MoPtGe (P21/m)

This crystal was built from VPtGe (P21/m) by replacing V by Mo.

The DFT code relaxed the cell in PBEsol, with the DFT code's soft PAW datasets, plane waves to 420 eV, Gaussian smearing of 0.1 eV. A copy was also relaxed with the hybrid HSE06, the machine-learned potential PET-OMat-S and r2SCAN.

Computing times, on virtual CPUs of a shared AMD EPYC server
Method | k-points | One run
PBEsol | 10×12×6 | 71 s on 1 CPU
r2SCAN | 10×12×6 | 63 s on 1 CPU
HSE06 | 8×10×5 | 64 s on 6 CPUs
PET-OMat-S | n/a | under 1 s on 1 CPU
PBEsol+DMFT (w2dynamics) | 10×8×6 | not given
One run is the wall time to compute the 6-atom cell from scratch, at fixed geometry with those k-points, plus any analysis of its bands, orbitals and charges, which differs between methods. DMFT's k-points and times are for primitive cells, which can have fewer atoms, and one run covers its bands and all the iterations of its loop.

HSE06 tends to make a metal's bands too wide and its moments too large, so a GGA is often nearer to measurement. The density of states is a broadened average over interpolated bands, and can be 20% or more from the value at the Fermi level itself.

The crystal is monoclinic, P21/m (No. 11), with a = 4.150 Å, b = 3.413 Å, c = 6.543 Å, β = 100.2°. Its sites are Mo 2e (0.751, 1/4, 0.492); Ge 2e (0.331, 1/4, 0.822); Pt 2e (0.176, 1/4, 0.174).

At 0 K, PBEsol finds no imaginary vibration at the zone centre.

Property | Method and value
Formation energy (eV/atom) | PBEsol gives −0.222, HSE06 gives −0.257, PET-OMat-S gives −0.204, r2SCAN gives −0.175
Volume per atom (Å³) | PBEsol gives 15.20, HSE06 gives 15.22, PET-OMat-S gives 15.74, r2SCAN gives 15.43
Bulk modulus (GPa) | PBEsol gives 207, PET-OMat-S gives 175, r2SCAN gives 205
Density of states at E_F (states/eV per atom) | PBEsol gives 0.60, HSE06 gives 0.38, r2SCAN gives 0.61
Shear modulus (GPa) | PBEsol gives 55, PET-OMat-S gives 59, r2SCAN gives 54
Debye temperature from elasticity (K) | PBEsol gives 277, PET-OMat-S gives 287, r2SCAN gives 274
Highest phonon at Γ (cm⁻¹) | PBEsol gives 256, HSE06 gives 271, PET-OMat-S gives 249, r2SCAN gives 252

It has no band gap in PBEsol, and the states at the Fermi level are mainly Mo d and Pt d. It has none in HSE06 either. Dynamical mean-field theory (PBEsol+DMFT in w2dynamics; U = 3.2 eV and J = 0.53 eV on Mo d) describes the paramagnet at 600 K. Such results depend on U and J. The paramagnet is a Fermi liquid. It has a mass enhancement of 1.1 and no large unscreened d moment.